Relaxed structures: TaSiC2

In TaSiC2, every Ta atom was replaced by Zr, Nb or W. Each began in the structure of TaSiC2, and the atoms and the lattice relaxed within its symmetry.

ZrSiC2 (P3m1), relaxed in PBEsol (VASP):
{"group": "P3m1", "cell": {"a": 3.309, "c": 22.217}, "sites": [["C", "1a", 0, 0, 0.3667], ["C", "1a", 0, 0, 0.8705], ["C", "1b", "1/3", "2/3", 0.1471], ["C", "1b", "1/3", "2/3", 0.6187], ["C", "1c", "2/3", "1/3", 0.0085], ["C", "1c", "2/3", "1/3", 0.2561], ["C", "1c", "2/3", "1/3", 0.5082], ["C", "1c", "2/3", "1/3", 0.7298], ["Si", "1b", "1/3", "2/3", 0.2303], ["Si", "1b", "1/3", "2/3", 0.7052], ["Si", "1c", "2/3", "1/3", 0.3424], ["Si", "1c", "2/3", "1/3", 0.5931], ["Zr", "1a", 0, 0, 0.4674], ["Zr", "1a", 0, 0, 0.9692], ["Zr", "1c", "2/3", "1/3", 0.1073], ["Zr", "1c", "2/3", "1/3", 0.8313]]}

NbSiC2 (P3m1), relaxed in PBEsol (VASP):
{"group": "P3m1", "cell": {"a": 3.194, "c": 21.903}, "sites": [["C", "1a", 0, 0, 0.3691], ["C", "1a", 0, 0, 0.8702], ["C", "1b", "1/3", "2/3", 0.1427], ["C", "1b", "1/3", "2/3", 0.6211], ["C", "1c", "2/3", "1/3", 0.0085], ["C", "1c", "2/3", "1/3", 0.2553], ["C", "1c", "2/3", "1/3", 0.508], ["C", "1c", "2/3", "1/3", 0.7342], ["Nb", "1a", 0, 0, 0.4668], ["Nb", "1a", 0, 0, 0.9654], ["Nb", "1c", "2/3", "1/3", 0.1006], ["Nb", "1c", "2/3", "1/3", 0.8338], ["Si", "1b", "1/3", "2/3", 0.2282], ["Si", "1b", "1/3", "2/3", 0.7097], ["Si", "1c", "2/3", "1/3", 0.3431], ["Si", "1c", "2/3", "1/3", 0.5954]]}

WSiC2 (P3m1), relaxed in PBEsol (VASP):
{"group": "P3m1", "cell": {"a": 3.092, "c": 22.16}, "sites": [["C", "1a", 0, 0, 0.3705], ["C", "1a", 0, 0, 0.8739], ["C", "1b", "1/3", "2/3", 0.1436], ["C", "1b", "1/3", "2/3", 0.6211], ["C", "1c", "2/3", "1/3", 0.0091], ["C", "1c", "2/3", "1/3", 0.2564], ["C", "1c", "2/3", "1/3", 0.5083], ["C", "1c", "2/3", "1/3", 0.7351], ["Si", "1b", "1/3", "2/3", 0.229], ["Si", "1b", "1/3", "2/3", 0.7087], ["Si", "1c", "2/3", "1/3", 0.3432], ["Si", "1c", "2/3", "1/3", 0.595], ["W", "1a", 0, 0, 0.4652], ["W", "1a", 0, 0, 0.9639], ["W", "1c", "2/3", "1/3", 0.0988], ["W", "1c", "2/3", "1/3", 0.8302]]}

ZrSiC2 (P3m1), held on the lattice of TaSiC2, relaxed in PBEsol (VASP):
{"group": "P3m1", "cell": {"a": 3.203, "c": 21.86}, "sites": [["C", "1a", 0, 0, 0.3665], ["C", "1a", 0, 0, 0.8704], ["C", "1b", "1/3", "2/3", 0.1488], ["C", "1b", "1/3", "2/3", 0.6184], ["C", "1c", "2/3", "1/3", 0.0093], ["C", "1c", "2/3", "1/3", 0.257], ["C", "1c", "2/3", "1/3", 0.5092], ["C", "1c", "2/3", "1/3", 0.7285], ["Si", "1b", "1/3", "2/3", 0.2318], ["Si", "1b", "1/3", "2/3", 0.7046], ["Si", "1c", "2/3", "1/3", 0.343], ["Si", "1c", "2/3", "1/3", 0.5936], ["Zr", "1a", 0, 0, 0.4665], ["Zr", "1a", 0, 0, 0.9682], ["Zr", "1c", "2/3", "1/3", 0.107], ["Zr", "1c", "2/3", "1/3", 0.8292]]}
